Computed properties of Mn2GeBr6 (P-31m)

This crystal was built from Mn2GeI6 (P-31m) by replacing I by Br.

Method
Structure relaxed by rev-vdW-DF2 in the program VASP. Also run on that structure: the hybrid HSE06 (VASP). Relaxed separately: r2SCAN+rVV10 (VASP).

Computing times, on virtual CPUs of a shared Intel Xeon server
Method | k-points | One run
rev-vdW-DF2 (VASP) | 4×4×4 | not given
r2SCAN+rVV10 (VASP) | 4×4×4 | not given
TASK (GPAW) | 4×4×4 | 3.8 min on 2 CPUs
SOGGA11-X (VASP) | 2×2×2 | not given
HSE06 (VASP) | 2×2×2 | not given
PBEsol+DMFT (w2dynamics) | 6×6×6 | not given
One run is the wall time to compute the 9-atom cell from scratch, at fixed geometry with those k-points, plus any analysis of its bands, orbitals and charges, which differs between methods. DMFT's k-points and times are for primitive cells, which can have fewer atoms, and one run covers its bands and all the iterations of its loop.

The formation energy's elemental references include the Br2 molecule and antiferromagnetic fcc Mn. The spins were started parallel, and another order may lie lower.

Structure
data_Mn2GeBr6
_symmetry_space_group_name_H-M 'P-31m'
_symmetry_Int_Tables_number 162
_cell_length_a 6.763
_cell_length_b 6.763
_cell_length_c 6.228
_cell_angle_alpha 90
_cell_angle_beta 90
_cell_angle_gamma 120
loop_
_atom_site_label
_atom_site_fract_x
_atom_site_fract_y
_atom_site_fract_z
Mn1 0.3333 0.6667 0
Ge1 0 0 0
Br1 0 0.3477 0.2464

Properties
Property | Method and value
Band gap (eV) | rev-vdW-DF2 gives 1.71, HSE06 gives 3.83, r2SCAN+rVV10 gives 2.74
Formation energy (eV/atom) | rev-vdW-DF2 gives −0.913, r2SCAN+rVV10 gives −1.211
Spin moment per atom (μB) | rev-vdW-DF2 gives 1.11, HSE06 gives 1.11, r2SCAN+rVV10 gives 1.11
Volume per atom (Å³) | rev-vdW-DF2 gives 27.41, r2SCAN+rVV10 gives 27.50

In rev-vdW-DF2 the valence edge is mainly Mn d and Br p; the conduction edge is mainly Mn d. SOGGA11-X typically makes a semiconductor's gap 1.6 eV too wide. The hybrid SOGGA11-X in the program VASP disagrees on the band gap, giving 5.64 eV. LDA in the program GPAW disagrees on the volume per atom, giving 25.46 Å³. Dynamical mean-field theory (PBEsol+DMFT in w2dynamics; U = 6.8 eV and J = 0.76 eV on Mn d; a static U of 3 eV on Br p) describes the paramagnet at 600 K. Such results depend on U and J, and a gap is typically 0.6 eV off. The paramagnet is an insulator, whose states are 24% Mn d just below the gap and 0% just above. It has a gap of about 3.5 eV and unscreened d moments of up to 4.9 μB.

Stability
At 0 K, rev-vdW-DF2 finds no imaginary vibration at the zone centre.